Relaxed structures: CuSn3O4

In CuSn3O4, every Sn atom was replaced by Ni or Pb. Each began in the structure of CuSn3O4, and the atoms and the lattice relaxed within its symmetry.

CuSn3O4 (Fmm2), spin-polarized, relaxed in rev-vdW-DF2 (VASP):
{"group": "Fmm2", "cell": {"a": 7.637, "b": 7.657, "c": 9.547}, "sites": [["Cu", "4a", 0, 0, 0.2026], ["O", "8c", 0, 0.2496, 0.7393], ["O", "8d", 0.249, 0, 0.74], ["Sn", "4a", 0, 0, 0.6138], ["Sn", "8b", 0.25, 0.25, 0.3625]]}

CuPb3O4 (Fmm2), held on the lattice of CuSn3O4, spin-polarized, relaxed in rev-vdW-DF2 (VASP):
{"group": "Fmm2", "cell": {"a": 7.631, "b": 7.661, "c": 9.549}, "sites": [["Cu", "4a", 0, 0, 0.2013], ["O", "8c", 0, 0.2461, 0.2363], ["O", "8d", 0.2469, 0, 0.2374], ["Pb", "4a", 0, 0, 0.6064], ["Pb", "8b", 0.25, 0.25, 0.3724]]}
